Relaxed structures: TiNbC

One point defect at a time was put into TiNbC: Ti vacancy; Nb vacancy; Ti-on-Nb antisite. The perfect cell has 24 atoms. Its lattice was held, and the atoms relaxed.

TiNbC (R-3m), relaxed in PBEsol (Quantum ESPRESSO):
{"group": "R-3m", "cell": {"a": 3.092, "c": 29.038}, "sites": [["C", "6c", 0, 0, 0.247], ["Nb", "6c", 0, 0, 0.3773], ["Ti", "6c", 0, 0, 0.1239]]}

A neutral Ti vacancy in TiNbC (R-3m), 24-atom cell, relaxed in r2SCAN (VASP):
{"group": "R3m", "cell": {"a": 6.226, "c": 29.414}, "sites": [["C", "3a", 0, 0, 0.245], ["C", "3a", 0, 0, 0.753], ["C", "9b", 0.0026, 0.5013, 0.2474], ["C", "9b", 0.1723, 0.3446, 0.0855], ["Nb", "3a", 0, 0, 0.3746], ["Nb", "3a", 0, 0, 0.6242], ["Nb", "9b", 0.1667, 0.3335, 0.9564], ["Nb", "9b", 0.1721, 0.3442, 0.7126], ["Ti", "3a", 0, 0, 0.8767], ["Ti", "9b", 0.0011, 0.5005, 0.1231], ["Ti", "9b", 0.1681, 0.3363, 0.2092]]}

A neutral Ti vacancy in TiNbC (R-3m), 24-atom cell, relaxed in PBEsol (Quantum ESPRESSO):
{"group": "R3m", "cell": {"a": 6.183, "c": 29.038}, "sites": [["C", "3a", 0, 0, 0.247], ["C", "3a", 0, 0, 0.7548], ["C", "9b", 0.0081, 0.504, 0.2472], ["C", "9b", 0.168, 0.336, 0.0863], ["Nb", "3a", 0, 0, 0.3763], ["Nb", "3a", 0, 0, 0.6249], ["Nb", "9b", 0.0006, 0.5003, 0.377], ["Nb", "9b", 0.0086, 0.5043, 0.621], ["Ti", "3a", 0, 0, 0.1234], ["Ti", "9b", 0.0016, 0.5008, 0.1247], ["Ti", "9b", 0.167, 0.3339, 0.2097]]}

A neutral Nb vacancy in TiNbC (R-3m), 24-atom cell, relaxed in r2SCAN (VASP):
{"group": "R3m", "cell": {"a": 6.226, "c": 29.414}, "sites": [["C", "3a", 0, 0, 0.2503], ["C", "3a", 0, 0, 0.7518], ["C", "9b", 0.0111, 0.5056, 0.7526], ["C", "9b", 0.1678, 0.3357, 0.5803], ["Nb", "3a", 0, 0, 0.6234], ["Nb", "9b", 0.0036, 0.5018, 0.6238], ["Nb", "9b", 0.1701, 0.3403, 0.7108], ["Ti", "3a", 0, 0, 0.1274], ["Ti", "3a", 0, 0, 0.8757], ["Ti", "9b", 0.0024, 0.5012, 0.8768], ["Ti", "9b", 0.0119, 0.506, 0.1204]]}

A neutral Nb vacancy in TiNbC (R-3m), 24-atom cell, relaxed in PBEsol (Quantum ESPRESSO):
{"group": "R3m", "cell": {"a": 6.183, "c": 29.038}, "sites": [["C", "3a", 0, 0, 0.2506], ["C", "3a", 0, 0, 0.7477], ["C", "9b", 0.0026, 0.5013, 0.2528], ["C", "9b", 0.1714, 0.3428, 0.0811], ["Nb", "3a", 0, 0, 0.8768], ["Nb", "9b", 0.0045, 0.5023, 0.1225], ["Nb", "9b", 0.1675, 0.335, 0.2095], ["Ti", "3a", 0, 0, 0.3726], ["Ti", "3a", 0, 0, 0.6244], ["Ti", "9b", 0.1673, 0.3346, 0.9568], ["Ti", "9b", 0.1727, 0.3453, 0.7123]]}

A neutral Ti-on-Nb antisite in TiNbC (R-3m), 24-atom cell, relaxed in r2SCAN (VASP):
{"group": "R3m", "cell": {"a": 6.226, "c": 29.414}, "sites": [["C", "3a", 0, 0, 0.2478], ["C", "3a", 0, 0, 0.7524], ["C", "9b", 0.1668, 0.3337, 0.5805], ["C", "9b", 0.1676, 0.3352, 0.0857], ["Nb", "3a", 0, 0, 0.6231], ["Nb", "9b", 0.0002, 0.5001, 0.6233], ["Nb", "9b", 0.1675, 0.3349, 0.7104], ["Ti", "3a", 0, 0, 0.1236], ["Ti", "3a", 0, 0, 0.3784], ["Ti", "3a", 0, 0, 0.8766], ["Ti", "9b", 0.0009, 0.5004, 0.8767], ["Ti", "9b", 0.0011, 0.5005, 0.1228]]}

A neutral Ti-on-Nb antisite in TiNbC (R-3m), 24-atom cell, relaxed in PBEsol (Quantum ESPRESSO):
{"group": "R3m", "cell": {"a": 6.183, "c": 29.038}, "sites": [["C", "3a", 0, 0, 0.2524], ["C", "3a", 0, 0, 0.7473], ["C", "9b", 0.0005, 0.5003, 0.253], ["C", "9b", 0.0019, 0.501, 0.7476], ["Nb", "3a", 0, 0, 0.8771], ["Nb", "9b", 0.0011, 0.5005, 0.1227], ["Nb", "9b", 0.1667, 0.3333, 0.2102], ["Ti", "3a", 0, 0, 0.1214], ["Ti", "3a", 0, 0, 0.376], ["Ti", "3a", 0, 0, 0.6239], ["Ti", "9b", 0.167, 0.334, 0.9571], ["Ti", "9b", 0.1674, 0.3348, 0.71]]}
